Nb2CoNi3 (Cmmm)

Nb2CoNi3 was modelled from Ti2CoAl3 (Cmmm; itself made from TiAl2 by substitution) by replacing Ti by Nb, then replacing Al by Ni.

How was it computed?
Structure relaxed by r2SCAN in the program VASP. Relaxed separately: PBEsol (VASP) and the machine-learned potential PET-OMat-S.

Computing times, on virtual CPUs of a shared Intel Xeon server
Method | k-points | One run
r2SCAN (VASP) | 10×10×9 | not given
r2SCAN (GPAW) | 10×10×9 | 9 min on 8 CPUs
PBEsol (VASP) | 10×10×9 | not given
PET-OMat-S | n/a | under 1 s on 1 CPU
PBEsol+DMFT (w2dynamics) | 10×10×10 | not given
One run is the wall time to compute the 6-atom cell from scratch, at fixed geometry with those k-points, plus any analysis of its bands, orbitals and charges, which differs between methods. DMFT's k-points and times are for primitive cells, which can have fewer atoms, and one run covers its bands and all the iterations of its loop.

The properties listed below are for a state with no moment on Co or Ni. The density of states is a broadened average over interpolated bands, and can be 20% or more from the value at the Fermi level itself.

Where are the atoms?
The crystal is orthorhombic (Cmmm). Its primitive cell in extended XYZ format, in Å:
6
Lattice="1.7965 -5.6415 0 1.7965 5.6415 0 0 0 3.7622" pbc="T T T"
Ni 0 0 1.881
Ni 1.797 -1.828 1.881
Ni 1.797 1.828 1.881
Nb 1.797 -3.891 0
Nb 1.797 3.891 0
Co 1.797 0 0

What does the calculation predict?
Method | Formation energy (eV/atom) | Volume per atom (Å³) | Bulk modulus (GPa) | Density of states at E_F (states/eV per atom)
r2SCAN | −0.080 | 12.71 | n/a | 1.04
PBEsol | −0.162 | 12.51 | n/a | 1.10
PET-OMat-S | −0.134 | 13.07 | 199 | n/a

It has no band gap in r2SCAN, and the states at the Fermi level are mainly Ni d and Nb d. Dynamical mean-field theory (PBEsol+DMFT in w2dynamics; U = 7.3 eV and J = 0.88 eV on Co d; U = 3 eV and J = 0.48 eV on Nb d; U = 8.5 eV and J = 0.93 eV on Ni d) describes the paramagnet at 600 K. Such results depend on U and J. The paramagnet is a Fermi liquid. It has a mass enhancement of 1.3 and no large unscreened d moment.

What is known of its stability?
At 0 K, PET-OMat-S finds no imaginary vibration in a supercell of 48 atoms.